Relaxed structures: CdGa2O4

One point defect at a time was put into CdGa2O4: Cd vacancy; H interstitial. The perfect cell has 28 atoms. Its lattice was held, and the atoms relaxed.

CdGa2O4 (Fd-3m), relaxed in PBE (Quantum ESPRESSO):
{"group": "Fd-3m", "origin": 2, "cell": {"a": 8.737}, "sites": [["Cd", "8b", 0.125, 0.125, 0.625], ["Ga", "16c", 0, 0, 0], ["O", "32e", 0.018, 0.018, 0.232]]}

A neutral Cd vacancy in CdGa2O4 (Fd-3m), 28-atom cell, spin-polarized, relaxed in PBE (Quantum ESPRESSO):
{"group": "P-4m2", "cell": {"a": 6.178, "c": 8.737}, "sites": [["Cd", "1c", 0.5, 0.5, 0.5], ["Cd", "2g", 0, 0.5, 0.7535], ["Ga", "4j", 0, 0.2502, 0.3749], ["Ga", "4k", 0.2555, 0.5, 0.1235], ["O", "4j", 0, 0.2133, 0.6085], ["O", "4j", 0, 0.2994, 0.1401], ["O", "4k", 0.2143, 0.5, 0.358], ["O", "4k", 0.2882, 0.5, 0.8915]]}

A neutral H interstitial in CdGa2O4 (Fd-3m), 28-atom cell, relaxed in PBE (Quantum ESPRESSO):
29
Lattice="-4.3686 -4.3686 0 -4.3686 4.3686 0 0 0 -8.7372" pbc="T T T"
Cd -4.404 -0.005 -8.666
O -0.966 0.89 -7.772
O -3.47 3.42 -7.769
Ga -3.317 -3.271 -7.698
Ga -1.132 -1.114 -7.635
O -3.21 -1.302 -7.373
O -5.668 1.271 -7.441
Cd -6.5 -2.185 -6.567
H -7.326 -0.153 -5.77
O -7.502 0.814 -5.612
O -1.394 -1.278 -5.547
Ga -3.326 -0.877 -5.42
Ga -5.443 1.145 -5.408
O -5.306 -0.913 -5.261
O -3.457 1.061 -5.255
Cd -0.249 -0.089 -4.145
O -3.469 -0.879 -3.409
O -5.344 0.97 -3.395
Ga -5.499 -1.044 -3.21
Ga -3.339 1.15 -3.181
O -1.324 1.324 -3.043
O -3.161 3.156 -3.05
Cd -2.254 -2.161 -2.16
O -5.66 -1.23 -1.187
O -3.174 1.258 -1.179
Ga -1.155 1.107 -1.041
Ga -3.318 3.28 -1.04
O -3.489 -3.421 -0.92
O -0.99 -0.927 -0.905
